Relaxed structures: CsAlH2

One point defect at a time was put into CsAlH2: H vacancy; Cs vacancy. The perfect cell has 64 atoms. Its lattice was held, and the atoms relaxed.

CsAlH2 (Cmcm), relaxed in r2SCAN+rVV10:
{"group": "Cmcm", "cell": {"a": 6.034, "b": 12.674, "c": 4.859}, "sites": [["Al", "4c", 0, 0.452, 0.25], ["Cs", "4c", 0, 0.146, 0.25], ["H", "8g", 0.2119, 0.3671, 0.25]]}

A neutral H vacancy in CsAlH2 (Cmcm), 64-atom cell, spin-polarized, relaxed in r2SCAN:
63
Lattice="-6.0844 0 -9.743 6.0844 0 -9.743 -6.0844 -12.9002 0" pbc="T T T"
Cs 0.027 -1.909 -15.859
H -4.317 -11.185 -15.804
Cs -3.047 -8.364 -15.835
H -1.272 -4.753 -15.831
Cs -6.096 -10.998 -13.391
H -7.368 -8.137 -13.405
H -4.819 -8.143 -13.404
H -1.284 -8.137 -13.389
Al -6.091 -7.058 -13.4
Al -0.006 -7.058 -13.393
Cs -3.036 -4.54 -13.394
H -4.313 -1.706 -13.405
H -1.759 -1.686 -13.403
H 1.771 -1.706 -13.388
Al -3.044 -0.617 -13.401
Al 3.04 -0.617 -13.392
Al -9.147 -12.299 -10.967
Al -3.045 -12.29 -10.962
H -10.401 -11.185 -10.989
H -4.325 -11.214 -10.961
H -1.777 -11.2 -10.968
Cs -9.131 -8.364 -10.959
Cs -3.054 -8.364 -10.969
Al -6.091 -5.845 -10.962
Al 0.005 -5.82 -10.965
H -7.357 -4.753 -10.962
H -4.805 -4.775 -10.958
H -1.263 -4.729 -10.962
H 1.284 -4.744 -10.973
Cs 0.006 -1.891 -10.962
H -7.86 -11.233 -10.942
Cs -6.058 -1.909 -10.934
Cs -6.085 -10.999 -8.525
Cs -0.031 -10.934 -8.525
H -7.358 -8.158 -8.525
H -4.804 -8.129 -8.525
H -1.302 -8.077 -8.525
H 1.257 -8.128 -8.525
Al -6.094 -7.065 -8.525
Al 0 -7.026 -8.525
Cs -3.045 -4.643 -8.525
Cs 3.046 -4.536 -8.525
H -4.159 -1.849 -8.525
H 1.763 -1.685 -8.525
H 4.311 -1.697 -8.525
Al -3.101 -0.554 -8.525
Al 3.043 -0.608 -8.525
Al -9.147 -12.299 -6.084
Al -3.045 -12.29 -6.088
H -7.86 -11.233 -6.109
H -4.325 -11.214 -6.089
H -1.777 -11.2 -6.083
Cs -3.054 -8.364 -6.082
Al -6.091 -5.845 -6.089
Al 0.005 -5.82 -6.086
H -4.805 -4.775 -6.092
H -1.263 -4.729 -6.089
H 1.284 -4.744 -6.078
Cs 0.006 -1.891 -6.088
Cs -6.096 -10.998 -3.659
Cs -3.036 -4.54 -3.657
H -4.819 -8.143 -3.646
H -1.759 -1.686 -3.647

A neutral H vacancy in CsAlH2 (Cmcm), 64-atom cell, spin-polarized, relaxed in PBEsol:
63
Lattice="-5.9363 0 -9.6944 5.9363 0 -9.6944 -5.9363 -12.7158 0" pbc="T T T"
Cs -2.973 -8.247 -15.757
H -1.279 -4.657 -15.751
Cs 0.031 -1.88 -15.786
H -4.247 -11.003 -15.729
Cs -5.946 -10.84 -13.324
H -4.667 -8.052 -13.336
H -7.222 -8.05 -13.336
H -1.285 -8.05 -13.324
Al -5.943 -6.956 -13.332
Al -0.007 -6.956 -13.328
Cs -2.963 -4.474 -13.325
H -4.242 -1.707 -13.334
H -1.68 -1.689 -13.341
H 1.695 -1.707 -13.325
Al -2.969 -0.607 -13.334
Al 2.968 -0.607 -13.326
Al -8.921 -12.125 -10.91
Al -2.971 -12.114 -10.908
H -10.184 -11.003 -10.931
H -7.634 -11.043 -10.884
H -4.251 -11.023 -10.908
H -1.698 -11.015 -10.914
Cs -8.909 -8.247 -10.903
Cs -2.979 -8.246 -10.915
Al -5.946 -5.76 -10.907
Al 0.005 -5.739 -10.91
H -7.215 -4.657 -10.909
H -4.658 -4.678 -10.903
H 1.288 -4.652 -10.919
H -1.266 -4.636 -10.904
Cs -5.906 -1.88 -10.873
Cs 0.009 -1.868 -10.913
Cs -5.933 -10.846 -8.483
Cs -0.035 -10.776 -8.483
H -7.207 -8.076 -8.483
H -4.645 -8.027 -8.483
H -1.308 -7.984 -8.483
H 1.258 -8.044 -8.483
Al -5.947 -6.961 -8.483
Al 0.001 -6.926 -8.483
Cs -2.973 -4.597 -8.483
Cs 2.969 -4.467 -8.483
H -4.071 -1.861 -8.483
H 1.677 -1.679 -8.483
H 4.233 -1.701 -8.483
Al 2.966 -0.596 -8.483
Al -3.014 -0.55 -8.483
Al -8.921 -12.125 -6.055
Al -2.971 -12.114 -6.057
H -7.634 -11.043 -6.081
H -4.251 -11.023 -6.057
H -1.698 -11.015 -6.051
Al -5.946 -5.76 -6.058
Al 0.005 -5.739 -6.055
H -4.658 -4.678 -6.062
H -1.266 -4.636 -6.061
Cs 0.009 -1.868 -6.052
Cs -2.979 -8.246 -6.05
H 1.288 -4.652 -6.046
Cs -5.946 -10.84 -3.641
H -4.667 -8.052 -3.629
Cs -2.963 -4.474 -3.64
H -1.68 -1.689 -3.624

A neutral H vacancy in CsAlH2 (Cmcm), 64-atom cell, spin-polarized, relaxed in r2SCAN+rVV10:
63
Lattice="-6.0341 0 -9.7185 6.0341 0 -9.7185 -6.0341 -12.6745 0" pbc="T T T"
H -4.295 -10.978 -15.772
Cs -3.019 -8.199 -15.795
H -1.276 -4.65 -15.79
Cs 0.019 -1.852 -15.815
Cs -6.043 -10.83 -13.358
H -7.318 -8.017 -13.369
H -4.762 -8.023 -13.369
H -1.284 -8.017 -13.357
Al -6.037 -6.944 -13.365
Al -0.003 -6.944 -13.361
Cs -3.012 -4.486 -13.36
H -4.294 -1.696 -13.371
H -1.733 -1.683 -13.369
H 1.74 -1.696 -13.355
Al -3.019 -0.616 -13.367
Al 3.015 -0.616 -13.359
H -10.329 -10.978 -10.954
Al -9.066 -12.081 -10.937
Al -3.019 -12.066 -10.935
H -7.778 -11.019 -10.913
H -4.3 -10.994 -10.935
H -1.746 -10.985 -10.941
Cs -9.054 -8.199 -10.931
Cs -3.024 -8.192 -10.939
Al -6.038 -5.733 -10.934
Al 0.006 -5.712 -10.937
H -7.31 -4.65 -10.936
H -4.752 -4.666 -10.931
H -1.268 -4.631 -10.934
H 1.286 -4.639 -10.944
Cs -6.015 -1.852 -10.911
Cs 0.005 -1.838 -10.932
Cs -6.031 -10.82 -8.504
Cs -0.031 -10.766 -8.504
H -7.311 -8.031 -8.504
H -4.749 -8.007 -8.504
H -1.299 -7.961 -8.504
H 1.266 -8.005 -8.504
Al -6.041 -6.946 -8.504
Al 0.003 -6.913 -8.504
Cs -3.018 -4.56 -8.504
Cs 3.022 -4.481 -8.504
H -4.185 -1.81 -8.504
H 1.734 -1.676 -8.504
H 4.289 -1.687 -8.504
Al -3.069 -0.566 -8.504
Al 3.017 -0.605 -8.504
Al -9.066 -12.081 -6.07
Al -3.019 -12.066 -6.072
H -7.778 -11.019 -6.095
H -4.3 -10.994 -6.072
H -1.746 -10.985 -6.067
Cs -3.024 -8.192 -6.068
Al -6.038 -5.733 -6.073
Al 0.006 -5.712 -6.07
H -4.752 -4.666 -6.076
H -1.268 -4.631 -6.073
H 1.286 -4.639 -6.063
Cs 0.005 -1.838 -6.075
Cs -6.043 -10.83 -3.649
H -4.762 -8.023 -3.638
Cs -3.012 -4.486 -3.648
H -1.733 -1.683 -3.638

A neutral Cs vacancy in CsAlH2 (Cmcm), 64-atom cell, relaxed in r2SCAN:
{"group": "Fmm2", "cell": {"a": 12.169, "b": 19.486, "c": 25.8}, "sites": [["Al", "4a", 0, 0, 0.3343], ["Al", "4a", 0, 0, 0.8351], ["Al", "8b", 0.25, 0.25, 0.0886], ["Al", "8c", 0, 0.1246, 0.7854], ["Al", "8c", 0, 0.1257, 0.2865], ["Al", "8c", 0, 0.2487, 0.8358], ["Al", "8d", 0.2408, 0, 0.0892], ["Al", "16e", 0.2446, 0.1246, 0.0397], ["Cs", "4a", 0, 0, 0.988], ["Cs", "8b", 0.25, 0.25, 0.2393], ["Cs", "8c", 0, 0.119, 0.6275], ["Cs", "8c", 0, 0.1273, 0.136], ["Cs", "8c", 0, 0.245, 0.4887], ["Cs", "8d", 0.2475, 0, 0.2403], ["Cs", "16e", 0.2431, 0.1226, 0.3902], ["H", "8d", 0.1049, 0, 0.8767], ["H", "8d", 0.1082, 0, 0.3728], ["H", "8d", 0.1373, 0, 0.1316], ["H", "8d", 0.1552, 0, 0.631], ["H", "16e", 0.1046, 0.1245, 0.7438], ["H", "16e", 0.1047, 0.1272, 0.245], ["H", "16e", 0.1051, 0.2482, 0.8774], ["H", "16e", 0.1411, 0.1269, 0.9972], ["H", "16e", 0.1451, 0.2466, 0.63], ["H", "16e", 0.1484, 0.1235, 0.5002]]}

A neutral Cs vacancy in CsAlH2 (Cmcm), 64-atom cell, relaxed in PBEsol:
{"group": "Fmm2", "cell": {"a": 11.873, "b": 19.389, "c": 25.432}, "sites": [["Al", "4a", 0, 0, 0.334], ["Al", "4a", 0, 0, 0.8352], ["Al", "8b", 0.25, 0.25, 0.0885], ["Al", "8c", 0, 0.1246, 0.7854], ["Al", "8c", 0, 0.1257, 0.2864], ["Al", "8c", 0, 0.2487, 0.8358], ["Al", "8d", 0.2408, 0, 0.0892], ["Al", "16e", 0.2447, 0.1246, 0.0398], ["Cs", "4a", 0, 0, 0.9882], ["Cs", "8b", 0.25, 0.25, 0.2391], ["Cs", "8c", 0, 0.1193, 0.6273], ["Cs", "8c", 0, 0.1272, 0.1358], ["Cs", "8c", 0, 0.2458, 0.4889], ["Cs", "8d", 0.2474, 0, 0.2403], ["Cs", "16e", 0.2428, 0.1227, 0.3904], ["H", "8d", 0.1078, 0, 0.8779], ["H", "8d", 0.1115, 0, 0.3735], ["H", "8d", 0.1345, 0, 0.1329], ["H", "8d", 0.1521, 0, 0.6321], ["H", "16e", 0.1075, 0.1245, 0.7427], ["H", "16e", 0.1076, 0.1272, 0.2439], ["H", "16e", 0.108, 0.2482, 0.8785], ["H", "16e", 0.1386, 0.1268, 0.9961], ["H", "16e", 0.1422, 0.2466, 0.6311], ["H", "16e", 0.1448, 0.1236, 0.4995]]}

A neutral Cs vacancy in CsAlH2 (Cmcm), 64-atom cell, relaxed in r2SCAN+rVV10:
{"group": "Fmm2", "cell": {"a": 12.068, "b": 19.437, "c": 25.349}, "sites": [["Al", "4a", 0, 0, 0.3357], ["Al", "4a", 0, 0, 0.8352], ["Al", "8b", 0.25, 0.25, 0.0887], ["Al", "8c", 0, 0.1246, 0.7847], ["Al", "8c", 0, 0.1254, 0.2865], ["Al", "8c", 0, 0.2487, 0.836], ["Al", "8d", 0.2413, 0, 0.0897], ["Al", "16e", 0.2452, 0.1243, 0.0394], ["Cs", "4a", 0, 0, 0.9887], ["Cs", "8b", 0.25, 0.25, 0.2402], ["Cs", "8c", 0, 0.1188, 0.6269], ["Cs", "8c", 0, 0.1273, 0.135], ["Cs", "8c", 0, 0.2454, 0.4895], ["Cs", "8d", 0.2474, 0, 0.2415], ["Cs", "16e", 0.2439, 0.123, 0.389], ["H", "8d", 0.106, 0, 0.8773], ["H", "8d", 0.1094, 0, 0.3747], ["H", "8d", 0.1361, 0, 0.1325], ["H", "8d", 0.1543, 0, 0.6325], ["H", "16e", 0.1057, 0.1246, 0.7426], ["H", "16e", 0.1059, 0.1268, 0.2445], ["H", "16e", 0.1062, 0.2481, 0.8782], ["H", "16e", 0.1406, 0.1266, 0.9963], ["H", "16e", 0.1439, 0.2467, 0.6307], ["H", "16e", 0.1464, 0.123, 0.4994]]}
